Relaxed structures: NiS2

One point defect at a time was put into NiS2: S vacancy; Ni vacancy. The perfect cell has 24 atoms. Its lattice was held, and the atoms relaxed.

A neutral S vacancy in NiS2 (Pa-3), 24-atom cell, spin-polarized, relaxed in PBEsol (VASP):
{"group": "R3", "cell": {"a": 7.807, "c": 19.124}, "sites": [["Ni", "3a", 0, 0, 0.4993], ["Ni", "3a", 0, 0, 0.9987], ["Ni", "9b", 0.1674, 0.8318, 0.3334], ["Ni", "9b", 0.1751, 0.3511, 0.8342], ["S", "3a", 0, 0, 0.1995], ["S", "3a", 0, 0, 0.3081], ["S", "3a", 0, 0, 0.6996], ["S", "9b", 0.0189, 0.759, 0.0663], ["S", "9b", 0.0204, 0.7574, 0.5635], ["S", "9b", 0.0841, 0.4011, 0.1018], ["S", "9b", 0.0964, 0.4105, 0.5975]]}

A neutral Ni vacancy in NiS2 (Pa-3), 24-atom cell, relaxed in PBEsol (VASP):
{"group": "R-3", "cell": {"a": 7.807, "c": 19.124}, "sites": [["Ni", "3b", 0, 0, 0.5], ["Ni", "9d", 0, 0.5, 0.5], ["Ni", "9e", 0, 0.5, 0], ["S", "6c", 0, 0, 0.1943], ["S", "6c", 0, 0, 0.3037], ["S", "18f", 0.0188, 0.7532, 0.0658], ["S", "18f", 0.0279, 0.7681, 0.5656]]}
